Relaxed structures: FeCoPt2

Films of FeCoPt2 with (010) faces were cut to different thicknesses. Each has the bulk's composition, and bare surfaces. Indices refer to the conventional cell of the ordered crystal (Cm). The in-plane lattice was held at the bulk's, and all atoms relaxed.

The (010) surface of FeCoPt2 (Cm), 4.0 Å film, spin-polarized, relaxed in PBEsol:
12
Lattice="4.5628 -0.0003 0 -1.9459 8.6338 0 0 0 15.6795" pbc="T T F"
Pt 2.454 0.175 6.51
Pt 0.417 2.135 6.522
Fe 3.511 4.314 6.681
Co 1.899 6.646 6.722
Fe 0.126 0.008 7.84
Co 2.698 2.328 7.84
Pt 1.257 4.399 7.84
Pt -0.383 6.547 7.84
Fe 3.511 4.314 8.998
Co 1.899 6.646 8.957
Pt 2.454 0.175 9.169
Pt 0.417 2.135 9.158

The (010) surface of FeCoPt2 (Cm), 5.4 Å film, spin-polarized, relaxed in PBEsol:
16
Lattice="4.5628 -0.0003 0 -1.9459 8.6338 0 0 0 17.0192" pbc="T T F"
Pt 2.386 0.189 6.591
Pt 0.487 2.133 6.588
Fe 3.571 4.216 6.646
Co 1.845 6.721 6.767
Pt 1.316 4.421 7.663
Pt -0.452 6.514 7.656
Fe 0.028 0.042 7.85
Co 2.806 2.312 7.854
Fe -0.945 4.359 9.169
Co 1.833 6.629 9.165
Pt 2.289 0.104 9.356
Pt 0.521 2.197 9.363
Co 2.818 2.404 10.252
Pt 1.413 4.506 10.428
Pt -0.486 6.45 10.431
Fe 2.598 8.533 10.373

The (010) surface of FeCoPt2 (Cm), 6.7 Å film, spin-polarized, relaxed in PBEsol:
20
Lattice="4.5628 -0.0003 0 -1.9459 8.6338 0 0 0 18.3589" pbc="T T F"
Pt 2.424 0.206 6.561
Pt 0.447 2.123 6.567
Fe 3.537 4.257 6.684
Co 1.874 6.68 6.763
Pt 1.287 4.427 7.735
Pt -0.413 6.517 7.718
Fe -1.878 8.616 7.819
Co 2.759 2.363 7.864
Pt 2.365 0.107 9.179
Pt 0.462 2.198 9.179
Fe 3.532 4.415 9.179
Co 1.92 6.537 9.179
Co 2.759 2.363 10.495
Fe -1.878 8.616 10.54
Pt 1.287 4.427 10.624
Pt -0.413 6.517 10.641
Co 1.874 6.68 11.595
Fe 3.537 4.257 11.675
Pt 2.424 0.206 11.798
Pt 0.447 2.123 11.792

The (010) surface of FeCoPt2 (Cm), 8.0 Å film, spin-polarized, relaxed in PBEsol:
24
Lattice="4.5628 -0.0003 0 -1.9459 8.6338 0 0 0 19.6987" pbc="T T F"
Pt 2.375 0.175 6.564
Pt 0.491 2.154 6.58
Fe 3.561 4.254 6.675
Co 1.85 6.699 6.759
Pt 1.319 4.436 7.745
Pt -0.445 6.515 7.739
Fe 0.031 0.018 7.831
Co 2.791 2.332 7.866
Pt 2.346 0.133 9.221
Pt 0.504 2.174 9.222
Fe 3.583 4.325 9.15
Co 1.855 6.606 9.152
Fe 4.556 0.008 10.548
Co 2.828 2.289 10.547
Pt 1.373 4.45 10.477
Pt -0.469 6.491 10.477
Co 1.818 6.649 11.833
Fe -0.942 4.335 11.868
Pt 2.292 0.119 11.954
Pt 0.528 2.199 11.959
Co 2.823 2.382 12.94
Fe 2.588 8.571 13.024
Pt 1.402 4.492 13.134
Pt -0.482 6.471 13.119
